Relaxed structures: HfPt5Al

In HfPt5Al, one Pt atom in 20 (11-fold site) was replaced by Ni or Pd. All runs used one cell of 28 atoms, in which the atoms and the lattice relaxed.

HfPt5Al (P4/mmm), relaxed in r2SCAN+rVV10:
{"group": "P4/mmm", "cell": {"a": 3.98, "c": 7.052}, "sites": [["Al", "1d", 0.5, 0.5, 0.5], ["Hf", "1a", 0, 0, 0], ["Pt", "1c", 0.5, 0.5, 0], ["Pt", "4i", 0, 0.5, 0.2838]]}

HfPt5Al (P4/mmm), relaxed in HISS:
{"group": "P4/mmm", "cell": {"a": 3.975, "c": 7.049}, "sites": [["Al", "1d", 0.5, 0.5, 0.5], ["Hf", "1a", 0, 0, 0], ["Pt", "1c", 0.5, 0.5, 0], ["Pt", "4i", 0, 0.5, 0.2844]]}

HfPt5Al (P4/mmm), relaxed in HSE06:
{"group": "P4/mmm", "cell": {"a": 3.987, "c": 7.068}, "sites": [["Al", "1d", 0.5, 0.5, 0.5], ["Hf", "1a", 0, 0, 0], ["Pt", "1c", 0.5, 0.5, 0], ["Pt", "4i", 0, 0.5, 0.2841]]}

Ni substituting for Pt (11-fold site) in HfPt5Al (P4/mmm), 1 in 20, relaxed in r2SCAN:
28
Lattice="0 7.9899 0 -7.9425 0 0 3.9712 -3.995 7.0575" pbc="T T T"
Hf -3.971 0.009 0.022
Pt -6.007 1.997 0.027
Pt -1.935 1.997 0.027
Hf -3.971 3.986 0.022
Pt -5.948 5.992 0.004
Pt -1.994 5.992 0.004
Ni 0 1.997 1.95
Pt -6.004 0.027 2.006
Pt -1.939 0.027 2.006
Pt -3.971 1.997 2.009
Pt -6.004 3.968 2.006
Pt -1.939 3.968 2.006
Pt -3.971 5.992 2.015
Pt 0 5.992 1.997
Al -1.944 1.997 3.512
Al 1.944 1.997 3.512
Al -1.974 5.992 3.524
Al 1.974 5.992 3.524
Pt -3.971 -1.997 5.038
Pt -3.971 1.997 5.043
Pt 0 -1.997 5.081
Pt -1.977 -0.001 5.053
Pt 1.977 -0.001 5.053
Pt 0 1.997 5.053
Pt -1.977 3.996 5.053
Pt 1.977 3.996 5.053
Hf -3.971 0.003 7.045
Hf -3.971 3.992 7.045

Ni substituting for Pt (11-fold site) in HfPt5Al (P4/mmm), 1 in 20, relaxed in PBEsol:
28
Lattice="0 7.9525 0 -7.9046 0 0 3.9523 -3.9762 7.0299" pbc="T T T"
Hf -3.952 0.009 0.023
Pt -5.97 1.988 0.026
Pt -1.935 1.988 0.026
Hf -3.952 3.967 0.023
Pt -5.926 5.964 0.004
Pt -1.979 5.964 0.004
Ni 0 1.988 1.92
Pt -5.971 0.024 1.992
Pt -1.934 0.024 1.992
Pt -3.952 1.988 2.002
Pt -5.971 3.953 1.992
Pt -1.934 3.953 1.992
Pt -3.952 5.964 2
Pt 0 5.964 1.984
Al -1.923 1.988 3.494
Al 1.923 1.988 3.494
Al -1.966 5.964 3.512
Al 1.966 5.964 3.512
Pt -3.952 -1.988 5.029
Pt -1.968 0.001 5.039
Pt 1.968 0.001 5.039
Pt -3.952 1.988 5.023
Pt -1.968 3.976 5.039
Pt 1.968 3.976 5.039
Pt 0 -1.988 5.065
Pt 0 1.988 5.053
Hf -3.952 0.001 7.019
Hf -3.952 3.975 7.019

Ni substituting for Pt (11-fold site) in HfPt5Al (P4/mmm), 1 in 20, relaxed in r2SCAN+rVV10:
28
Lattice="0 7.9599 0 -7.9097 0 0 3.9548 -3.9799 7.0367" pbc="T T T"
Hf -3.955 0.009 0.022
Pt -5.98 1.99 0.027
Pt -1.93 1.99 0.027
Hf -3.955 3.971 0.022
Pt -5.925 5.97 0.004
Pt -1.984 5.97 0.004
Ni 0 1.99 1.943
Pt -5.979 0.026 2.002
Pt -1.931 0.026 2.002
Pt -3.955 1.99 2.007
Pt -5.979 3.953 2.002
Pt -1.931 3.953 2.002
Pt -3.955 5.97 2.009
Pt 0 5.97 1.993
Al -1.931 1.99 3.5
Al 1.931 1.99 3.5
Al -1.966 5.97 3.514
Al 1.966 5.97 3.514
Pt -3.955 -1.99 5.023
Pt -1.969 0 5.037
Pt 1.969 0 5.037
Pt -3.955 1.99 5.024
Pt 0 1.99 5.041
Pt -1.969 3.98 5.037
Pt 1.969 3.98 5.037
Pt 0 -1.99 5.064
Hf -3.955 0.002 7.025
Hf -3.955 3.978 7.025

Ni substituting for Pt (11-fold site) in HfPt5Al (P4/mmm), 1 in 20, relaxed in HISS:
28
Lattice="0 7.9506 0 -7.9031 0 0 3.9516 -3.9753 7.0313" pbc="T T T"
Hf -3.952 0.009 0.019
Pt -5.97 1.988 0.024
Pt -1.933 1.988 0.024
Hf -3.952 3.966 0.019
Pt -5.924 5.963 0.003
Pt -1.98 5.963 0.003
Pt -5.97 0.025 2.004
Pt -1.933 0.025 2.004
Pt -3.952 1.988 2.007
Ni 0 1.988 1.965
Pt -5.97 3.95 2.004
Pt -1.933 3.95 2.004
Pt -3.952 5.963 2.011
Pt 0 5.963 1.997
Al -1.93 1.988 3.495
Al 1.93 1.988 3.495
Al -1.967 5.963 3.512
Al 1.967 5.963 3.512
Pt -3.952 -1.988 5.019
Pt 0 -1.988 5.048
Pt -1.968 0 5.028
Pt 1.968 0 5.028
Pt -3.952 1.988 5.018
Pt 0 1.988 5.035
Pt -1.968 3.975 5.028
Pt 1.968 3.975 5.028
Hf -3.952 0.001 7.022
Hf -3.952 3.974 7.022

Ni substituting for Pt (11-fold site) in HfPt5Al (P4/mmm), 1 in 20, relaxed in HSE06:
28
Lattice="0 7.9747 0 -7.927 0 0 3.9635 -3.9873 7.0506" pbc="T T T"
Hf -3.964 0.009 0.02
Pt -5.989 1.994 0.025
Pt -1.938 1.994 0.025
Hf -3.964 3.978 0.02
Pt -5.94 5.981 0.004
Pt -1.987 5.981 0.004
Pt -5.99 0.026 2.007
Pt -1.937 0.026 2.007
Pt -3.964 1.994 2.011
Ni 0 1.994 1.965
Pt -5.99 3.961 2.007
Pt -1.937 3.961 2.007
Pt -3.964 5.981 2.014
Pt 0 5.981 1.999
Al -1.938 1.994 3.507
Al 1.938 1.994 3.507
Al -1.973 5.981 3.521
Al 1.973 5.981 3.521
Pt -3.964 -1.994 5.034
Pt -1.974 0 5.044
Pt 1.974 0 5.044
Pt -3.964 1.994 5.035
Pt 0 1.994 5.05
Pt -1.974 3.988 5.044
Pt 1.974 3.988 5.044
Pt 0 -1.994 5.066
Hf -3.964 0.002 7.039
Hf -3.964 3.985 7.039

Pd substituting for Pt (11-fold site) in HfPt5Al (P4/mmm), 1 in 20, relaxed in r2SCAN:
28
Lattice="0 7.9915 0 -7.9912 0 0 3.9956 -3.9958 7.0686" pbc="T T T"
Hf -3.996 0.003 0.003
Pt -6.011 1.998 0.006
Pt -1.98 1.998 0.006
Hf -3.996 3.992 0.003
Pt -5.989 5.994 0
Pt -2.002 5.994 0
Pt -5.994 0.005 2.002
Pt -1.997 0.005 2.002
Pt -3.996 1.998 1.998
Pd 0 1.998 2.032
Pt -5.994 3.991 2.002
Pt -1.997 3.991 2.002
Pt -3.996 5.994 2.01
Pt 0 5.994 1.998
Al -5.986 1.998 3.536
Al -2.005 1.998 3.536
Al -1.993 5.994 3.531
Al 1.993 5.994 3.531
Pt -3.996 -1.998 5.061
Pt 0 -1.998 5.064
Pt -1.993 -0.001 5.062
Pt 1.993 -0.001 5.062
Pt -3.996 1.998 5.07
Pt 0 1.998 5.061
Pt -1.993 3.997 5.062
Pt 1.993 3.997 5.062
Hf -3.996 0.005 7.061
Hf -3.996 3.99 7.061

Pd substituting for Pt (11-fold site) in HfPt5Al (P4/mmm), 1 in 20, relaxed in PBEsol:
28
Lattice="0 7.9532 0 -7.9516 0 0 3.9758 -3.9766 7.0411" pbc="T T T"
Hf -3.976 0.003 0.003
Pt -5.978 1.988 0.005
Pt -1.974 1.988 0.005
Hf -3.976 3.973 0.003
Pt -5.961 5.965 0
Pt -1.99 5.965 0
Pt -5.964 0.004 1.989
Pt -1.988 0.004 1.989
Pt -3.976 1.988 1.986
Pd 0 1.988 2.013
Pt -5.964 3.973 1.989
Pt -1.988 3.973 1.989
Pt -3.976 5.965 1.995
Pt 0 5.965 1.985
Al -5.961 1.988 3.52
Al -1.99 1.988 3.52
Al -1.984 5.965 3.518
Al 1.984 5.965 3.518
Pt -3.976 -1.988 5.049
Pt -1.984 -0.001 5.049
Pt 1.984 -0.001 5.049
Pt -1.984 3.978 5.049
Pt 1.984 3.978 5.049
Pt 0 -1.988 5.051
Pt -3.976 1.988 5.054
Pt 0 1.988 5.05
Hf -3.976 0.004 7.035
Hf -3.976 3.973 7.035

Pd substituting for Pt (11-fold site) in HfPt5Al (P4/mmm), 1 in 20, relaxed in r2SCAN+rVV10:
28
Lattice="0 7.9608 0 -7.9595 0 0 3.9797 -3.9804 7.047" pbc="T T T"
Hf -3.98 0.003 0.003
Pt -5.986 1.99 0.006
Pt -1.973 1.99 0.006
Hf -3.98 3.977 0.003
Pt -5.966 5.971 0
Pt -1.994 5.971 0
Pt -5.971 0.004 1.998
Pt -1.989 0.004 1.998
Pt -3.98 1.99 1.994
Pd 0 1.99 2.026
Pt -5.971 3.976 1.998
Pt -1.989 3.976 1.998
Pt -3.98 5.971 2.005
Pt 0 5.971 1.993
Al -5.964 1.99 3.524
Al -1.995 1.99 3.524
Al -1.986 5.971 3.521
Al 1.986 5.971 3.521
Pt -3.98 -1.99 5.044
Pt 0 -1.99 5.048
Pt -1.985 -0.001 5.045
Pt 1.986 -0.001 5.045
Pt 0 1.99 5.045
Pt -1.985 3.982 5.045
Pt 1.986 3.982 5.045
Pt -3.98 1.99 5.052
Hf -3.98 0.005 7.039
Hf -3.98 3.976 7.039

Pd substituting for Pt (11-fold site) in HfPt5Al (P4/mmm), 1 in 20, relaxed in HISS:
28
Lattice="0 7.9535 0 -7.9533 0 0 3.9767 -3.9768 7.0422" pbc="T T T"
Hf -3.977 0.004 0.003
Pt -5.979 1.988 0.004
Pt -1.974 1.988 0.004
Hf -3.977 3.973 0.003
Pt -5.963 5.965 0
Pt -1.99 5.965 0
Pt -5.963 0.003 2.001
Pt -1.991 0.003 2.001
Pt -3.977 1.988 1.998
Pd 0 1.988 2.032
Pt -5.963 3.974 2.001
Pt -1.991 3.974 2.001
Pt -3.977 5.965 2.008
Pt 0 5.965 1.997
Al -5.96 1.988 3.521
Al -1.993 1.988 3.521
Al -1.985 5.965 3.519
Al 1.985 5.965 3.519
Pt -3.977 -1.988 5.038
Pt 0 -1.988 5.037
Pt -1.984 -0.001 5.037
Pt 1.984 -0.001 5.037
Pt -3.977 1.988 5.043
Pt 0 1.988 5.041
Pt -1.984 3.978 5.037
Pt 1.984 3.978 5.037
Hf -3.977 0.005 7.036
Hf -3.977 3.972 7.036

Pd substituting for Pt (11-fold site) in HfPt5Al (P4/mmm), 1 in 20, relaxed in HSE06:
28
Lattice="0 7.9782 0 -7.9773 0 0 3.9887 -3.9891 7.0587" pbc="T T T"
Hf -3.989 0.004 0.003
Pt -5.998 1.995 0.005
Pt -1.979 1.995 0.005
Hf -3.989 3.985 0.003
Pt -5.981 5.984 0
Pt -1.997 5.984 0
Pt -5.982 0.003 2.003
Pt -1.995 0.003 2.003
Pt -3.989 1.995 2
Pd 0 1.995 2.033
Pt -5.982 3.986 2.003
Pt -1.995 3.986 2.003
Pt -3.989 5.984 2.01
Pt 0 5.984 1.999
Al -5.979 1.995 3.529
Al -1.999 1.995 3.529
Al -1.991 5.984 3.527
Al 1.991 5.984 3.527
Pt -3.989 -1.995 5.052
Pt 0 -1.995 5.052
Pt -1.99 -0.001 5.051
Pt 1.99 -0.001 5.051
Pt -3.989 1.995 5.057
Pt 0 1.995 5.054
Pt -1.99 3.99 5.051
Pt 1.99 3.99 5.051
Hf -3.989 0.005 7.052
Hf -3.989 3.984 7.052
